Orthorhombic Ti15Cd6Bi2As from first principles

This crystal was built from Ti5In2Bi (I4/mmm) by replacing 33.3% of the Bi by As in an ordered pattern, then replacing In by Cd.

r2SCAN: meta-GGA DFT (our DFT code), gave the structure
HSE06: hybrid DFT (our DFT code), relaxed for itself
PBEsol: plane-wave DFT (our DFT code), relaxed for itself
PET-MAD-S 1.6: machine-learned potential, relaxed for itself

Computing times, on virtual CPUs of a shared AMD EPYC server
Method | k-points | One run
r2SCAN (our DFT code) | 6×6×6 | 2.5 min on 4 CPUs
r2SCAN (VASP) | 6×6×6 | not given
PBEsol (our DFT code) | 6×6×6 | 2.7 min on 2 CPUs
OFR2 (VASP) | 6×6×6 | not given
r2SCAN+D3(BJ)+SOC (our DFT code) | 6×6×6 | 1.7 min on 12 CPUs
HSE06 (our DFT code) | 6×6×6 | 1.8 min on 16 CPUs
PET-MAD-S 1.6 | n/a | under 1 s on 1 CPU
One run is the wall time to compute the 24-atom cell from scratch, at fixed geometry with those k-points, plus any analysis of its bands, orbitals and charges, which differs between methods.

HSE06 tends to make a metal's bands too wide and its moments too large, so a GGA is often nearer to measurement. The density of states is a broadened average over interpolated bands, and can be 20% or more from the value at the Fermi level itself.

Property | r2SCAN | HSE06 | PBEsol | PET-MAD-S 1.6
Formation energy (eV/atom) | −0.147 | −0.135 | −0.163 | −0.135
Volume per atom (Å³) | 18.03 | 18.00 | 17.49 | 18.07
Bulk modulus (GPa) | n/a | n/a | 112 | 100
Density of states within 0.4 eV of E_F (states/eV per atom) | 0.93 | 0.57 | 1.00 | n/a
Shear modulus (GPa) | n/a | n/a | 39 | 42
Debye temperature from elasticity (K) | n/a | n/a | 296 | 306
Highest phonon at Γ (cm⁻¹) | n/a | n/a | 268 | 265

It has no band gap in r2SCAN, and the states at the Fermi level are mainly Ti d. It has none in HSE06 either.

At 0 K, PBEsol finds no imaginary vibration at the zone centre.

The crystal is orthorhombic, Fmmm (No. 69), with a = 5.766 Å, b = 17.278 Å, c = 17.376 Å. Its sites are Ti 4a (0, 0, 0), 8h (0, 0.3438, 0), 32p (0.256, 0.0802, 0.1163), 16j (1/4, 1/4, 0.1244); Cd 8i (0, 0, 0.2487), 16m (0, 0.1651, 0.2499); As 4b (0, 0, 1/2); Bi 8h (0, 0.1722, 0).